Crystal record: CoPt3Ni2Cu2Al8 (I4mm)

This crystal was derived from Co2NiCuAl4 (P4mm; itself made from NiAl by substitution) by replacing 75% of the Co by Pt in an ordered pattern.

Structure relaxed by r2SCAN in the program VASP. Relaxed separately: PBEsol (Quantum ESPRESSO) and the machine-learned potential MACE-MPA-0.

Computing times, on virtual CPUs of a shared Intel Xeon server
Method | k-points | One run
r2SCAN (VASP) | 8×8×8 | not given
PBEsol (Quantum ESPRESSO) | 8×8×8 | 13 min on 16 CPUs
MACE-MPA-0 | n/a | under 1 s on 1 CPU
PBEsol+DMFT (w2dynamics) | 8×8×8 | not given
One run is the wall time to compute the 16-atom cell from scratch, at fixed geometry with those k-points, plus any analysis of its bands, orbitals and charges, which differs between methods. DMFT's k-points and times are for primitive cells, which can have fewer atoms, and one run covers its bands and all the iterations of its loop.

r2SCAN tends to overstate a metal's moments. The spins were started parallel, and another order may lie lower.

data_CoPt3Ni2Cu2Al8
_symmetry_space_group_name_H-M 'I4mm'
_symmetry_Int_Tables_number 107
_cell_length_a 4.153
_cell_length_b 4.153
_cell_length_c 24.249
_cell_angle_alpha 90
_cell_angle_beta 90
_cell_angle_gamma 90
loop_
_atom_site_label
_atom_site_fract_x
_atom_site_fract_y
_atom_site_fract_z
Al1 0 0.5 0.0711
Al2 0 0.5 0.1851
Al3 0 0.5 0.3093
Al4 0 0.5 0.4344
Pt1 0 0 0.9957
Pt2 0 0 0.5099
Pt3 0 0 0.3704
Co1 0 0 0.8712
Ni1 0 0 0.1294
Ni2 0 0 0.6298
Cu1 0 0 0.2456
Cu2 0 0 0.7483

Formation energy (eV/atom): r2SCAN gives −0.695, PBEsol gives −0.643, MACE-MPA-0 gives −0.651
Spin moment per atom (μB): r2SCAN gives 0.08, PBEsol gives 0.04
Volume per atom (Å³): r2SCAN gives 13.07, PBEsol gives 12.97, MACE-MPA-0 gives 13.25
Bulk modulus (GPa): MACE-MPA-0 gives 153

It has no band gap in r2SCAN. The force field EAM has no result, as it relaxes the crystal to another structure. Dynamical mean-field theory (PBEsol+DMFT in w2dynamics; U = 7.3 eV and J = 0.88 eV on Co d; U = 8.5 eV and J = 0.93 eV on Ni d) describes the paramagnet at 600 K. Such results depend on U and J. The paramagnet is a metal whose quasiparticles are damped, so its mass enhancement is rough. It has a mass enhancement of 1.5 and no large unscreened d moment.

At 0 K, MACE-MPA-0 finds no imaginary vibration in a supercell of 64 atoms. Its r2SCAN energy of mixing from Co2NiCuAl4 and Pt2NiCuAl4 in the P4mm structure is −17 meV/atom.